Relaxed structures: SnSe

Biaxial strain was applied to SnSe in the (0001) plane. Positive strain is tensile. The atoms and the rest of the lattice relaxed, so that the only stress is the imposed one.

SnSe (P3m1), relaxed in LDA (VASP) (doubtful: it relaxed to a cell whose proportions differ from the given one's by over 8%):
{"group": "P3m1", "cell": {"a": 3.877, "c": 4.151}, "sites": [["Se", "1b", "1/3", "2/3", 0.3331], ["Sn", "1a", 0, 0, 0.9417]]}

SnSe (P3m1), -2.4% biaxial strain in the (0001) plane, relaxed in r2SCAN+rVV10 (our DFT code):
{"group": "P3m1", "cell": {"a": 3.827, "c": 4.729}, "sites": [["Se", "1b", "1/3", "2/3", 0.3047], ["Sn", "1a", 0, 0, 0.9701]]}

SnSe (P3m1), -2.4% biaxial strain in the (0001) plane, relaxed in rVV10 (our DFT code) (doubtful: it relaxed to a cell whose proportions differ from the given one's by over 8%):
{"group": "P3m1", "cell": {"a": 3.968, "c": 4.437}, "sites": [["Se", "1b", "1/3", "2/3", 0.3196], ["Sn", "1a", 0, 0, 0.9552]]}

SnSe (P3m1), -2.4% biaxial strain in the (0001) plane, relaxed in LDA (SIESTA) (doubtful: it relaxed to a cell whose proportions differ from the given one's by over 8%):
{"group": "P3m1", "cell": {"a": 3.854, "c": 4.237}, "sites": [["Se", "1b", "1/3", "2/3", 0.3325], ["Sn", "1a", 0, 0, 0.9423]]}

SnSe (P3m1), -1.2% biaxial strain in the (0001) plane, relaxed in r2SCAN+rVV10 (our DFT code):
{"group": "P3m1", "cell": {"a": 3.874, "c": 4.656}, "sites": [["Se", "1b", "1/3", "2/3", 0.3056], ["Sn", "1a", 0, 0, 0.9692]]}

SnSe (P3m1), -1.2% biaxial strain in the (0001) plane, relaxed in rVV10 (our DFT code) (doubtful: it relaxed to a cell whose proportions differ from the given one's by over 8%):
{"group": "P3m1", "cell": {"a": 4.017, "c": 4.396}, "sites": [["Se", "1b", "1/3", "2/3", 0.3192], ["Sn", "1a", 0, 0, 0.9556]]}

SnSe (P3m1), -1.2% biaxial strain in the (0001) plane, relaxed in LDA (SIESTA) (doubtful: it relaxed to a cell whose proportions differ from the given one's by over 8%):
{"group": "P3m1", "cell": {"a": 3.901, "c": 4.196}, "sites": [["Se", "1b", "1/3", "2/3", 0.3326], ["Sn", "1a", 0, 0, 0.9422]]}

SnSe (P3m1), +1.2% biaxial strain in the (0001) plane, relaxed in r2SCAN+rVV10 (our DFT code):
{"group": "P3m1", "cell": {"a": 3.968, "c": 4.517}, "sites": [["Se", "1b", "1/3", "2/3", 0.3071], ["Sn", "1a", 0, 0, 0.9677]]}

SnSe (P3m1), +1.2% biaxial strain in the (0001) plane, relaxed in rVV10 (our DFT code) (doubtful: it relaxed to a cell whose proportions differ from the given one's by over 8%):
{"group": "P3m1", "cell": {"a": 4.114, "c": 4.315}, "sites": [["Se", "1b", "1/3", "2/3", 0.3179], ["Sn", "1a", 0, 0, 0.9569]]}

SnSe (P3m1), +1.2% biaxial strain in the (0001) plane, relaxed in LDA (SIESTA) (doubtful: it relaxed to a cell whose proportions differ from the given one's by over 8%):
{"group": "P3m1", "cell": {"a": 3.996, "c": 4.117}, "sites": [["Se", "1b", "1/3", "2/3", 0.3325], ["Sn", "1a", 0, 0, 0.9423]]}

SnSe (P3m1), +2.4% biaxial strain in the (0001) plane, relaxed in r2SCAN+rVV10 (our DFT code):
{"group": "P3m1", "cell": {"a": 4.015, "c": 4.452}, "sites": [["Se", "1b", "1/3", "2/3", 0.3076], ["Sn", "1a", 0, 0, 0.9672]]}

SnSe (P3m1), +2.4% biaxial strain in the (0001) plane, relaxed in rVV10 (our DFT code) (doubtful: it relaxed to a cell whose proportions differ from the given one's by over 8%):
{"group": "P3m1", "cell": {"a": 4.163, "c": 4.266}, "sites": [["Se", "1b", "1/3", "2/3", 0.3177], ["Sn", "1a", 0, 0, 0.9571]]}

SnSe (P3m1), +2.4% biaxial strain in the (0001) plane, relaxed in LDA (VASP) (doubtful: it relaxed to a cell whose proportions differ from the given one's by over 8%):
{"group": "P3m1", "cell": {"a": 3.971, "c": 4.034}, "sites": [["Se", "1b", "1/3", "2/3", 0.3363], ["Sn", "1a", 0, 0, 0.9385]]}

SnSe (P3m1), +2.4% biaxial strain in the (0001) plane, other dimensions held, relaxed in r2SCAN+rVV10 (our DFT code):
{"group": "P3m1", "cell": {"a": 4.015, "c": 4.585}, "sites": [["Se", "1b", "1/3", "2/3", 0.3024], ["Sn", "1a", 0, 0, 0.9724]]}

SnSe (P3m1), +2.4% biaxial strain in the (0001) plane, other dimensions held, relaxed in rVV10 (our DFT code) (doubtful: it relaxed to a cell whose proportions differ from the given one's by over 8%):
{"group": "P3m1", "cell": {"a": 4.163, "c": 4.358}, "sites": [["Se", "1b", "1/3", "2/3", 0.3134], ["Sn", "1a", 0, 0, 0.9614]]}

SnSe (P3m1), +2.4% biaxial strain in the (0001) plane, other dimensions held, relaxed in LDA (SIESTA) (doubtful: it relaxed to a cell whose proportions differ from the given one's by over 8%):
{"group": "P3m1", "cell": {"a": 4.043, "c": 4.157}, "sites": [["Se", "1b", "1/3", "2/3", 0.3269], ["Sn", "1a", 0, 0, 0.9479]]}
